Ba2Cu3NiP8 (P-4m2)

This crystal was built from BaNi2P4 (I4/mmm) by replacing 75% of the Ni by Cu in an ordered pattern.

Method
VASP relaxed the cell in r2SCAN, with PBE PAW potentials (P, Ni, Cu, Ba_sv_GW), a 520 eV cutoff, Gaussian smearing of 0.1 eV. A copy was also relaxed with PBEsol (VASP), the machine-learned potential PET-OMat-S and SOGGA (VASP).

Computing times, on virtual CPUs of a shared Intel Xeon server
Method | k-points | One run
r2SCAN (VASP) | 6×5×5 | not given
r2SCAN (GPAW) | 6×5×5 | 8.6 min on 8 CPUs
PBEsol (VASP) | 6×5×5 | not given
SOGGA (VASP) | 6×5×5 | not given
PET-OMat-S | n/a | under 1 s on 1 CPU
One run is the wall time to compute the 14-atom cell from scratch, at fixed geometry with those k-points, plus any analysis of its bands, orbitals and charges, which differs between methods.

The properties listed below are for a state with no moment on Ni. The formation energy's elemental references include orthorhombic P. SOGGA is a GGA for solids, which keeps the gradient expansion to second order. The density of states is a broadened average over interpolated bands, and can be 20% or more from the value at the Fermi level itself.

Structure
data_Ba2Cu3NiP8
_symmetry_space_group_name_H-M 'P-4m2'
_symmetry_Int_Tables_number 115
_cell_length_a 6.576
_cell_length_b 6.576
_cell_length_c 5.98
_cell_angle_alpha 90
_cell_angle_beta 90
_cell_angle_gamma 90
loop_
_atom_site_label
_atom_site_fract_x
_atom_site_fract_y
_atom_site_fract_z
P1 0.2566 0 0.2609
P2 0.5 0.235 0.2521
Cu1 0 0 0
Cu2 0.5 0.5 0.5
Cu3 0.5 0.5 0
Ni1 0 0 0.5
Ba1 0 0.5 0.2449

Properties
Method | Formation energy (eV/atom) | Volume per atom (Å³) | Bulk modulus (GPa) | Density of states within 0.4 eV of E_F (states/eV per atom)
r2SCAN | −0.608 | 18.47 | n/a | 0.18
PBEsol | −0.566 | 18.10 | n/a | 0.22
PET-OMat-S | −0.509 | 18.89 | 85 | n/a
SOGGA | −0.560 | 17.84 | n/a | 0.21

It has no band gap in r2SCAN, and the states at the Fermi level are mainly P p, Ni d and Cu d.

Stability
At 0 K, PET-OMat-S finds no imaginary vibration at the zone centre. Its r2SCAN energy of mixing from BaNi2P4 and BaCu2P4 in the I4/mmm structure is −19 meV/atom.